Relaxed structures: MgHfIr2

In MgHfIr2, every Mg atom was replaced by Al or Sc. Each began in the structure of MgHfIr2, and the atoms and the lattice relaxed within its symmetry.

MgHfIr2 (Fm-3m), relaxed in PBEsol (our DFT code):
{"group": "Fm-3m", "cell": {"a": 6.321}, "sites": [["Hf", "4b", 0, 0, 0.5], ["Ir", "8c", 0.25, 0.25, 0.25], ["Mg", "4a", 0, 0, 0]]}

MgHfIr2 (Fm-3m), relaxed in SOGGA11 (VASP):
{"group": "Fm-3m", "cell": {"a": 6.388}, "sites": [["Hf", "4b", 0, 0, 0.5], ["Ir", "8c", 0.25, 0.25, 0.25], ["Mg", "4a", 0, 0, 0]]}

MgHfIr2 (Fm-3m), relaxed in AM05+SOC (VASP):
{"group": "Fm-3m", "cell": {"a": 6.308}, "sites": [["Hf", "4b", 0, 0, 0.5], ["Ir", "8c", 0.25, 0.25, 0.25], ["Mg", "4a", 0, 0, 0]]}

MgHfIr2 (Fm-3m), relaxed in HSE06 (our DFT code):
{"group": "Fm-3m", "cell": {"a": 6.335}, "sites": [["Hf", "4b", 0, 0, 0.5], ["Ir", "8c", 0.25, 0.25, 0.25], ["Mg", "4a", 0, 0, 0]]}

MgHfIr2 (Fm-3m), relaxed in rev-vdW-DF2 (CP2K):
{"group": "Fm-3m", "cell": {"a": 6.372}, "sites": [["Hf", "4b", 0, 0, 0.5], ["Ir", "8c", 0.25, 0.25, 0.25], ["Mg", "4a", 0, 0, 0]]}

AlHfIr2 (Fm-3m), unstable to distortion according to a learned potential, relaxed in PBEsol (our DFT code):
{"group": "Fm-3m", "cell": {"a": 6.281}, "sites": [["Al", "4a", 0, 0, 0], ["Hf", "4b", 0, 0, 0.5], ["Ir", "8c", 0.25, 0.25, 0.25]]}

AlHfIr2 (Fm-3m), unstable to distortion according to a learned potential, relaxed in SOGGA11 (VASP):
{"group": "Fm-3m", "cell": {"a": 6.337}, "sites": [["Al", "4a", 0, 0, 0], ["Hf", "4b", 0, 0, 0.5], ["Ir", "8c", 0.25, 0.25, 0.25]]}

AlHfIr2 (Fm-3m), unstable to distortion according to a learned potential, relaxed in AM05+SOC (VASP):
{"group": "Fm-3m", "cell": {"a": 6.266}, "sites": [["Al", "4a", 0, 0, 0], ["Hf", "4b", 0, 0, 0.5], ["Ir", "8c", 0.25, 0.25, 0.25]]}

AlHfIr2 (Fm-3m), unstable to distortion according to a learned potential, relaxed in rev-vdW-DF2 (CP2K):
{"group": "Fm-3m", "cell": {"a": 6.315}, "sites": [["Al", "4a", 0, 0, 0], ["Hf", "4b", 0, 0, 0.5], ["Ir", "8c", 0.25, 0.25, 0.25]]}

ScHfIr2 (Fm-3m), unstable to distortion according to a learned potential, relaxed in PBEsol (our DFT code):
{"group": "Fm-3m", "cell": {"a": 6.444}, "sites": [["Hf", "4b", 0, 0, 0.5], ["Ir", "8c", 0.25, 0.25, 0.25], ["Sc", "4a", 0, 0, 0]]}

ScHfIr2 (Fm-3m), unstable to distortion according to a learned potential, relaxed in SOGGA11 (VASP):
{"group": "Fm-3m", "cell": {"a": 6.535}, "sites": [["Hf", "4b", 0, 0, 0.5], ["Ir", "8c", 0.25, 0.25, 0.25], ["Sc", "4a", 0, 0, 0]]}

ScHfIr2 (Fm-3m), unstable to distortion according to a learned potential, relaxed in AM05+SOC (VASP):
{"group": "Fm-3m", "cell": {"a": 6.432}, "sites": [["Hf", "4b", 0, 0, 0.5], ["Ir", "8c", 0.25, 0.25, 0.25], ["Sc", "4a", 0, 0, 0]]}

ScHfIr2 (Fm-3m), unstable to distortion according to a learned potential, relaxed in rev-vdW-DF2 (CP2K):
{"group": "Fm-3m", "cell": {"a": 6.479}, "sites": [["Hf", "4b", 0, 0, 0.5], ["Ir", "8c", 0.25, 0.25, 0.25], ["Sc", "4a", 0, 0, 0]]}

AlHfIr2 (Fm-3m), held on the lattice of MgHfIr2, relaxed in PBEsol (our DFT code):
{"group": "Fm-3m", "cell": {"a": 6.321}, "sites": [["Al", "4a", 0, 0, 0], ["Hf", "4b", 0, 0, 0.5], ["Ir", "8c", 0.25, 0.25, 0.25]]}

AlHfIr2 (Fm-3m), held on the lattice of MgHfIr2, relaxed in SOGGA11 (VASP):
{"group": "Fm-3m", "cell": {"a": 6.388}, "sites": [["Al", "4a", 0, 0, 0], ["Hf", "4b", 0, 0, 0.5], ["Ir", "8c", 0.25, 0.25, 0.25]]}

AlHfIr2 (Fm-3m), held on the lattice of MgHfIr2, relaxed in AM05+SOC (VASP):
{"group": "Fm-3m", "cell": {"a": 6.308}, "sites": [["Al", "4a", 0, 0, 0], ["Hf", "4b", 0, 0, 0.5], ["Ir", "8c", 0.25, 0.25, 0.25]]}

AlHfIr2 (Fm-3m), held on the lattice of MgHfIr2, relaxed in r2SCAN (VASP):
{"group": "Fm-3m", "cell": {"a": 6.339}, "sites": [["Al", "4a", 0, 0, 0], ["Hf", "4b", 0, 0, 0.5], ["Ir", "8c", 0.25, 0.25, 0.25]]}

AlHfIr2 (Fm-3m), held on the lattice of MgHfIr2, relaxed in HSE06 (our DFT code):
{"group": "Fm-3m", "cell": {"a": 6.335}, "sites": [["Al", "4a", 0, 0, 0], ["Hf", "4b", 0, 0, 0.5], ["Ir", "8c", 0.25, 0.25, 0.25]]}

AlHfIr2 (Fm-3m), held on the lattice of MgHfIr2, relaxed in rev-vdW-DF2 (CP2K):
{"group": "Fm-3m", "cell": {"a": 6.373}, "sites": [["Al", "4a", 0, 0, 0], ["Hf", "4b", 0, 0, 0.5], ["Ir", "8c", 0.25, 0.25, 0.25]]}
